Relaxed structures: AgGaS2

In AgGaS2, every S atom was replaced by O, Se or Te. Each began in the structure of AgGaS2, and the atoms and the lattice relaxed within its symmetry.

AgGaO2 (I-42d), relaxed in r2SCAN (VASP):
{"group": "I-42d", "cell": {"a": 5.119, "c": 8.308}, "sites": [["Ag", "4a", 0, 0, 0], ["Ga", "4b", 0, 0, 0.5], ["O", "8d", 0.164, 0.25, 0.625]]}
